Relaxed structures: BaTiS4

In BaTiS4, every Ti atom was replaced by Zr or Hf. Each began in the structure of BaTiS4, and the atoms and the lattice relaxed within its symmetry.

BaZrS4 (C2/c), relaxed in PBEsol (GPAW):
{"group": "C2/c", "cell": {"a": 7.021, "b": 17.677, "c": 5.627, "beta": 94.82}, "sites": [["Ba", "4e", 0, 0.1848, 0.75], ["S", "8f", 0.1336, 0.446, 0.1794], ["S", "8f", 0.2417, 0.1732, 0.2767], ["Zr", "4e", 0, 0.4108, 0.75]]}

BaZrS4 (C2/c), relaxed in r2SCAN (VASP):
{"group": "C2/c", "cell": {"a": 7.113, "b": 17.828, "c": 5.744, "beta": 95.12}, "sites": [["Ba", "4e", 0, 0.1848, 0.75], ["S", "8f", 0.1302, 0.4445, 0.1795], ["S", "8f", 0.2443, 0.172, 0.2769], ["Zr", "4e", 0, 0.4115, 0.75]]}

BaHfS4 (C2/c), relaxed in PBEsol (GPAW):
{"group": "C2/c", "cell": {"a": 7.036, "b": 17.505, "c": 5.654, "beta": 95.44}, "sites": [["Ba", "4e", 0, 0.1853, 0.75], ["Hf", "4e", 0, 0.4124, 0.75], ["S", "8f", 0.1322, 0.4449, 0.1781], ["S", "8f", 0.2423, 0.1712, 0.2805]]}

BaHfS4 (C2/c), relaxed in r2SCAN (VASP):
{"group": "C2/c", "cell": {"a": 7.12, "b": 17.587, "c": 5.749, "beta": 95.64}, "sites": [["Ba", "4e", 0, 0.1851, 0.75], ["Hf", "4e", 0, 0.4133, 0.75], ["S", "8f", 0.1287, 0.4436, 0.1772], ["S", "8f", 0.2457, 0.1695, 0.2805]]}

BaZrS4 (C2/c), held on the lattice of BaTiS4, relaxed in HSE06 (VASP):
{"group": "C2/c", "cell": {"a": 7.016, "b": 16.83, "c": 5.675, "beta": 95.53}, "sites": [["Ba", "4e", 0, 0.1797, 0.75], ["S", "8f", 0.1316, 0.4418, 0.1824], ["S", "8f", 0.238, 0.1743, 0.2762], ["Zr", "4e", 0, 0.4103, 0.75]]}

BaZrS4 (C2/c), held on the lattice of BaTiS4, relaxed in PBEsol (GPAW):
{"group": "C2/c", "cell": {"a": 6.946, "b": 16.663, "c": 5.598, "beta": 95.6}, "sites": [["Ba", "4e", 0, 0.1781, 0.75], ["S", "8f", 0.1351, 0.4421, 0.1825], ["S", "8f", 0.2353, 0.1761, 0.2778], ["Zr", "4e", 0, 0.4094, 0.75]]}

BaZrS4 (C2/c), held on the lattice of BaTiS4, relaxed in r2SCAN (VASP):
{"group": "C2/c", "cell": {"a": 7.037, "b": 16.815, "c": 5.699, "beta": 95.75}, "sites": [["Ba", "4e", 0, 0.1785, 0.75], ["S", "8f", 0.1318, 0.4408, 0.1825], ["S", "8f", 0.2378, 0.1747, 0.2767], ["Zr", "4e", 0, 0.4102, 0.75]]}
